Crystal record: Pd5ZnSb (P4/mmm)

Pd5ZnSb was built from Pd5InSb (P4/mmm) by replacing In by Zn.

How was it computed?
VASP relaxed the cell in r2SCAN, with PBE PAW potentials (Zn, Pd, Sb), a 450 eV cutoff, Gaussian smearing of 0.1 eV. That geometry also served for the hybrid HSE06 (VASP). A copy was also relaxed with PBEsol (VASP) and the machine-learned potential PET-OMAD-S.

Computing times, on virtual CPUs of a shared Intel Xeon server
Method | k-points | One run
r2SCAN (VASP) | 10×10×5 | 3.7 min on 2 CPUs
PBEsol (VASP) | 10×10×5 | 88 s on 1 CPU
revTPSS (VASP) | 10×10×5 | 8.1 min on 1 CPU
HSE06 (VASP) | 8×8×4 | 16 min on 16 CPUs
PET-OMAD-S | n/a | under 1 s on 1 CPU
One run is the wall time to compute the 7-atom cell from scratch, at fixed geometry with those k-points, plus any analysis of its bands, orbitals and charges, which differs between methods. HSE06 (VASP) takes its exact exchange from every second k-point along each axis.

HSE06 tends to make a metal's bands too wide and its moments too large, so a GGA is often nearer to measurement. The density of states is a broadened average over interpolated bands, and can be 20% or more from the value at the Fermi level itself.

Where are the atoms?
The crystal is tetragonal (P4/mmm). Its primitive cell in POSCAR format:
Pd5ZnSb
1.0
4.0007 0 0
0 4.0007 0
0 0 7.2226
Pd Zn Sb
5 1 1
Direct
0 0 0
0 0.5 0.2599
0 0.5 0.7401
0.5 0 0.2599
0.5 0 0.7401
0.5 0.5 0
0 0 0.5

What is known of its stability?
At 0 K, PET-OMAD-S finds a vibration that is very soft or unstable.

What does the calculation predict?
Method | Formation energy (eV/atom) | Volume per atom (Å³) | Bulk modulus (GPa) | Density of states at E_F (states/eV per atom)
r2SCAN | −0.418 | 16.51 | n/a | 0.43
HSE06 | n/a | n/a | n/a | 0.24
PBEsol | −0.393 | 16.12 | n/a | 0.48
PET-OMAD-S | −0.401 | 16.11 | 158 | n/a

It has no band gap in r2SCAN, and the states at the Fermi level are mainly Pd d. It has none in HSE06 either. With 13×13×7 k-points in place of 10×10×5, r2SCAN gives a density of states at E_F of 0.38 states/eV per atom.